Crystal record: Mg2SnTiO6 (P4/mmm)

Mg2SnTiO6 was built from Pb2HfTiO6 (P4/mmm; itself made from PbTiO3 by substitution) by replacing Hf by Sn, then replacing Pb by Mg.

Method
Structure relaxed by PBEsol in the program GPAW. Also run on that structure: the hybrid HSE06 (VASP). Relaxed separately: the machine-learned potential MACE-MPA-0 and revTPSS (VASP).

Computing times, on virtual CPUs of a shared server
Method | k-points | One run
PBEsol (GPAW) | 7×7×3 | 3.5 min on 2 CPUs
revTPSS (VASP) | 7×7×3 | not given
HSE06 (VASP) | 4×4×2 | not given
MACE-MPA-0 | n/a | under 1 s on 1 CPU
One run is the wall time to compute the 10-atom cell from scratch, at fixed geometry with those k-points, plus any analysis of its bands, orbitals and charges, which differs between methods.

A machine-learned potential finds that this structure, once disturbed, distorts and gains at least 443 meV per atom.

Properties
Property | Method and value
Band gap (eV) | PBEsol gives 1.06, HSE06 gives 2.46, revTPSS gives 1.05
Formation energy (eV/atom) | PBEsol gives −2.062, MACE-MPA-0 gives −2.135
Volume per atom (Å³) | PBEsol gives 11.86, MACE-MPA-0 gives 12.21, revTPSS gives 12.10
Harmonic-mean electron mass (m_e) | PBEsol gives 0.293, revTPSS gives 0.279
Harmonic-mean hole mass (m_e) | revTPSS gives 1.29

In PBEsol the gap is indirect; the valence edge is mainly O p; the conduction edge is mainly Mg s and O s.

Stability
At 0 K, MACE-MPA-0 finds it unstable, with imaginary vibration at the zone centre (down to 213i cm⁻¹).

Structure
data_Mg2SnTiO6
_symmetry_space_group_name_H-M 'P4/mmm'
_symmetry_Int_Tables_number 123
_cell_length_a 3.905
_cell_length_b 3.905
_cell_length_c 7.774
_cell_angle_alpha 90
_cell_angle_beta 90
_cell_angle_gamma 90
loop_
_atom_site_label
_atom_site_fract_x
_atom_site_fract_y
_atom_site_fract_z
O1 0 0.5 0
O2 0.5 0.5 0.2407
O3 0 0.5 0.5
Ti1 0.5 0.5 0
Sn1 0.5 0.5 0.5
Mg1 0 0 0.2271

Ti has 6 O at 1.87 to 1.95 Å; Sn has 6 O at 1.95 to 2.02 Å.